Relaxed structures: Mg2RuH6

Hydrostatic pressure was applied to Mg2RuH6. The atoms and the lattice relaxed at each pressure.

Mg2RuH6 (Fm-3m), relaxed in WC (GPAW):
{"group": "Fm-3m", "cell": {"a": 6.582}, "sites": [["H", "24e", 0, 0, 0.2542], ["Mg", "8c", 0.25, 0.25, 0.25], ["Ru", "4a", 0, 0, 0]]}

Mg2RuH6 (Fm-3m), relaxed in r2SCAN-L (VASP):
{"group": "Fm-3m", "cell": {"a": 6.572}, "sites": [["H", "24e", 0, 0, 0.2543], ["Mg", "8c", 0.25, 0.25, 0.25], ["Ru", "4a", 0, 0, 0]]}

Mg2RuH6 (Fm-3m), relaxed in MS2 (GPAW):
{"group": "Fm-3m", "cell": {"a": 6.585}, "sites": [["H", "24e", 0, 0, 0.2552], ["Mg", "8c", 0.25, 0.25, 0.25], ["Ru", "4a", 0, 0, 0]]}

Mg2RuH6 (Fm-3m), at 3 GPa, relaxed in HSE06 (VASP):
{"group": "Fm-3m", "cell": {"a": 6.504}, "sites": [["H", "24e", 0, 0, 0.2558], ["Mg", "8c", 0.25, 0.25, 0.25], ["Ru", "4a", 0, 0, 0]]}

Mg2RuH6 (Fm-3m), at 3 GPa, relaxed in PBEsol (Quantum ESPRESSO):
{"group": "Fm-3m", "cell": {"a": 6.501}, "sites": [["H", "24e", 0, 0, 0.257], ["Mg", "8c", 0.25, 0.25, 0.25], ["Ru", "4a", 0, 0, 0]]}

Mg2RuH6 (Fm-3m), at 3 GPa, relaxed in r2SCAN (VASP):
{"group": "Fm-3m", "cell": {"a": 6.519}, "sites": [["H", "24e", 0, 0, 0.2553], ["Mg", "8c", 0.25, 0.25, 0.25], ["Ru", "4a", 0, 0, 0]]}

Mg2RuH6 (Fm-3m), at 3 GPa, relaxed in WC (GPAW):
{"group": "Fm-3m", "cell": {"a": 6.506}, "sites": [["H", "24e", 0, 0, 0.2566], ["Mg", "8c", 0.25, 0.25, 0.25], ["Ru", "4a", 0, 0, 0]]}

Mg2RuH6 (Fm-3m), at 3 GPa, relaxed in r2SCAN-L (VASP):
{"group": "Fm-3m", "cell": {"a": 6.499}, "sites": [["H", "24e", 0, 0, 0.2565], ["Mg", "8c", 0.25, 0.25, 0.25], ["Ru", "4a", 0, 0, 0]]}

Mg2RuH6 (Fm-3m), at 3 GPa, relaxed in MS2 (GPAW):
{"group": "Fm-3m", "cell": {"a": 6.51}, "sites": [["H", "24e", 0, 0, 0.2574], ["Mg", "8c", 0.25, 0.25, 0.25], ["Ru", "4a", 0, 0, 0]]}

Mg2RuH6 (Fm-3m), at 6 GPa, relaxed in HSE06 (VASP):
{"group": "Fm-3m", "cell": {"a": 6.44}, "sites": [["H", "24e", 0, 0, 0.2578], ["Mg", "8c", 0.25, 0.25, 0.25], ["Ru", "4a", 0, 0, 0]]}

Mg2RuH6 (Fm-3m), at 6 GPa, relaxed in PBEsol (Quantum ESPRESSO):
{"group": "Fm-3m", "cell": {"a": 6.435}, "sites": [["H", "24e", 0, 0, 0.2591], ["Mg", "8c", 0.25, 0.25, 0.25], ["Ru", "4a", 0, 0, 0]]}

Mg2RuH6 (Fm-3m), at 6 GPa, relaxed in r2SCAN (VASP):
{"group": "Fm-3m", "cell": {"a": 6.454}, "sites": [["H", "24e", 0, 0, 0.2572], ["Mg", "8c", 0.25, 0.25, 0.25], ["Ru", "4a", 0, 0, 0]]}

Mg2RuH6 (Fm-3m), at 6 GPa, relaxed in WC (GPAW):
{"group": "Fm-3m", "cell": {"a": 6.44}, "sites": [["H", "24e", 0, 0, 0.2586], ["Mg", "8c", 0.25, 0.25, 0.25], ["Ru", "4a", 0, 0, 0]]}

Mg2RuH6 (Fm-3m), at 6 GPa, relaxed in r2SCAN-L (VASP):
{"group": "Fm-3m", "cell": {"a": 6.435}, "sites": [["H", "24e", 0, 0, 0.2584], ["Mg", "8c", 0.25, 0.25, 0.25], ["Ru", "4a", 0, 0, 0]]}

Mg2RuH6 (Fm-3m), at 6 GPa, relaxed in MS2 (GPAW):
{"group": "Fm-3m", "cell": {"a": 6.446}, "sites": [["H", "24e", 0, 0, 0.2593], ["Mg", "8c", 0.25, 0.25, 0.25], ["Ru", "4a", 0, 0, 0]]}

Mg2RuH6 (Fm-3m), at 12 GPa, relaxed in HSE06 (VASP):
{"group": "Fm-3m", "cell": {"a": 6.331}, "sites": [["H", "24e", 0, 0, 0.2611], ["Mg", "8c", 0.25, 0.25, 0.25], ["Ru", "4a", 0, 0, 0]]}

Mg2RuH6 (Fm-3m), at 12 GPa, relaxed in PBEsol (Quantum ESPRESSO):
{"group": "Fm-3m", "cell": {"a": 6.323}, "sites": [["H", "24e", 0, 0, 0.2626], ["Mg", "8c", 0.25, 0.25, 0.25], ["Ru", "4a", 0, 0, 0]]}

Mg2RuH6 (Fm-3m), at 12 GPa, relaxed in r2SCAN (VASP):
{"group": "Fm-3m", "cell": {"a": 6.343}, "sites": [["H", "24e", 0, 0, 0.2606], ["Mg", "8c", 0.25, 0.25, 0.25], ["Ru", "4a", 0, 0, 0]]}

Mg2RuH6 (Fm-3m), at 12 GPa, relaxed in WC (GPAW):
{"group": "Fm-3m", "cell": {"a": 6.328}, "sites": [["H", "24e", 0, 0, 0.2621], ["Mg", "8c", 0.25, 0.25, 0.25], ["Ru", "4a", 0, 0, 0]]}

Mg2RuH6 (Fm-3m), at 12 GPa, relaxed in r2SCAN-L (VASP):
{"group": "Fm-3m", "cell": {"a": 6.327}, "sites": [["H", "24e", 0, 0, 0.2617], ["Mg", "8c", 0.25, 0.25, 0.25], ["Ru", "4a", 0, 0, 0]]}

Mg2RuH6 (Fm-3m), at 12 GPa, relaxed in MS2 (GPAW):
{"group": "Fm-3m", "cell": {"a": 6.336}, "sites": [["H", "24e", 0, 0, 0.2625], ["Mg", "8c", 0.25, 0.25, 0.25], ["Ru", "4a", 0, 0, 0]]}
